Relaxed structures: Ba2RuN2

One point defect at a time was put into Ba2RuN2: N vacancy; Ru vacancy; Ru interstitial. The perfect cell has 25 atoms. Its lattice was held, and the atoms relaxed.

A neutral N vacancy in Ba2RuN2 (I4/mmm), 25-atom cell, spin-polarized, relaxed in r2SCAN:
{"group": "I4", "cell": {"a": 9.313, "c": 13.083}, "sites": [["Ba", "2a", 0, 0, 0.2327], ["Ba", "2a", 0, 0, 0.9553], ["Ba", "8c", 0.0992, 0.7018, 0.7383], ["Ba", "8c", 0.1021, 0.6938, 0.4629], ["N", "2a", 0, 0, 0.7408], ["N", "8c", 0.0976, 0.6996, 0.9619], ["N", "8c", 0.0984, 0.7031, 0.2384], ["Ru", "2a", 0, 0, 0.6023], ["Ru", "8c", 0.1013, 0.7002, 0.1004]]}

A neutral N vacancy in Ba2RuN2 (I4/mmm), 25-atom cell, spin-polarized, relaxed in PBEsol:
{"group": "I4", "cell": {"a": 9.177, "c": 12.955}, "sites": [["Ba", "2a", 0, 0, 0.2335], ["Ba", "2a", 0, 0, 0.9564], ["Ba", "8c", 0.0992, 0.7005, 0.7376], ["Ba", "8c", 0.1021, 0.6939, 0.463], ["N", "2a", 0, 0, 0.7418], ["N", "8c", 0.0972, 0.6987, 0.9609], ["N", "8c", 0.0986, 0.7035, 0.2393], ["Ru", "2a", 0, 0, 0.6036], ["Ru", "8c", 0.1016, 0.7005, 0.1002]]}

A neutral Ru vacancy in Ba2RuN2 (I4/mmm), 25-atom cell, relaxed in r2SCAN:
{"group": "I4/m", "cell": {"a": 9.313, "c": 13.083}, "sites": [["Ba", "4e", 0, 0, 0.3704], ["Ba", "16i", 0.1081, 0.7317, 0.1522], ["N", "4e", 0, 0, 0.1869], ["N", "16i", 0.0983, 0.6878, 0.3709], ["Ru", "8h", 0.0689, 0.6318, 0.5]]}

A neutral Ru vacancy in Ba2RuN2 (I4/mmm), 25-atom cell, relaxed in PBEsol:
{"group": "I4/m", "cell": {"a": 9.177, "c": 12.955}, "sites": [["Ba", "4e", 0, 0, 0.3711], ["Ba", "16i", 0.1099, 0.7321, 0.1517], ["N", "4e", 0, 0, 0.1864], ["N", "16i", 0.0961, 0.6886, 0.3695], ["Ru", "8h", 0.0686, 0.6317, 0.5]]}

A neutral Ru interstitial in Ba2RuN2 (I4/mmm), 25-atom cell, spin-polarized, relaxed in r2SCAN:
26
Lattice="-2.0825 6.2474 6.5416 -6.2474 -2.0825 -6.5416 -6.2474 -2.0825 6.5416" pbc="T T T"
Ba -6.389 -2.088 -1.972
N -8.283 0.031 -1.807
N -4.265 0.111 -1.738
Ru -4.204 -0.402 0
Ru -8.257 0.025 0
N -4.265 0.111 1.738
N -8.231 4.055 1.739
N -8.283 0.031 1.807
Ba -10.22 2.089 1.849
Ba -2.274 2.076 1.849
Ba -6.248 2.082 1.929
Ba -10.271 -2.077 1.973
Ba -6.389 -2.088 1.972
Ba -12.495 0 4.612
Ba -4.024 0.006 4.569
Ba -8.522 -0.007 4.693
N -10.459 2.051 4.734
Ba -3.973 4.172 4.693
N -6.247 2.083 4.983
Ru -6.209 -1.68 6.542
Ru -6.2 0.847 6.542
Ru -10.486 2.057 6.542
Ru -6.295 3.318 6.542
N -6.247 2.083 8.1
N -10.459 2.051 8.349
N -8.231 4.055 11.344

A neutral Ru interstitial in Ba2RuN2 (I4/mmm), 25-atom cell, spin-polarized, relaxed in PBEsol (doubtful):
{"group": "C2/m", "cell": {"a": 12.978, "b": 12.955, "c": 9.177, "beta": 135.0}, "sites": [["Ba", "4h", 0, 0.3521, 0.5], ["Ba", "8j", 0.1183, 0.1398, 0.9296], ["Ba", "8j", 0.1837, 0.3493, 0.2744], ["N", "4h", 0, 0.1202, 0.5], ["N", "8j", 0.099, 0.3609, 0.8944], ["N", "8j", 0.2133, 0.1342, 0.3065], ["Ru", "4i", 0.0644, 0, 0.4529], ["Ru", "4i", 0.0928, 0.5, 0.8855], ["Ru", "4i", 0.1903, 0, 0.3278]]}
